TaHf3Se2Te6 (P3m1)

This crystal was derived from WMo3Se2Te6 (P3m1; itself made from MoTe2 by substitution) by replacing Mo by Hf, then replacing W by Ta.

The geometry is from rev-vdW-DF2 (Quantum ESPRESSO, 60 Ry cutoff) under symmetry constraints. Single-point runs followed with r2SCAN+rVV10 (VASP) and LDA (GPAW).

Computing times, on virtual CPUs of a shared server
Method | k-points | One run
rev-vdW-DF2 (Quantum ESPRESSO) | 10×10×1 | 4.6 min on 8 CPUs
LDA (GPAW) | 10×10×1 | not given
r2SCAN+rVV10 (VASP) | 10×10×1 | not given
One run is the wall time to compute the 12-atom cell from scratch, at fixed geometry with those k-points, plus any analysis of its bands, orbitals and charges, which differs between methods.

The density of states is a broadened average over interpolated bands, and can be 20% or more from the value at the Fermi level itself.

data_TaHf3Se2Te6
_symmetry_space_group_name_H-M 'P3m1'
_symmetry_Int_Tables_number 156
_cell_length_a 3.773
_cell_length_b 3.773
_cell_length_c 27.309
_cell_angle_alpha 90
_cell_angle_beta 90
_cell_angle_gamma 120
loop_
_atom_site_label
_atom_site_fract_x
_atom_site_fract_y
_atom_site_fract_z
Se1 0.3333 0.6667 0.6935
Se2 0 0 0.8029
Hf1 0.3333 0.6667 0.8599
Hf2 0.3333 0.6667 0.38
Hf3 0 0 0.1212
Te1 0 0 0.9309
Te2 0.3333 0.6667 0.5706
Te3 0.3333 0.6667 0.1901
Te4 0 0 0.4487
Te5 0 0 0.3113
Te6 0.3333 0.6667 0.0526
Ta1 0 0 0.6383

Property | Method and value
Formation energy (eV/atom) | rev-vdW-DF2 gives −0.683
Volume per atom (Å³) | rev-vdW-DF2 gives 28.05
Density of states within 0.4 eV of E_F (states/eV per atom) | rev-vdW-DF2 gives 0.49, r2SCAN+rVV10 gives 0.38, LDA gives 0.53

It has no band gap in rev-vdW-DF2, and the states at the Fermi level are mainly Ta d, Te p and Hf d.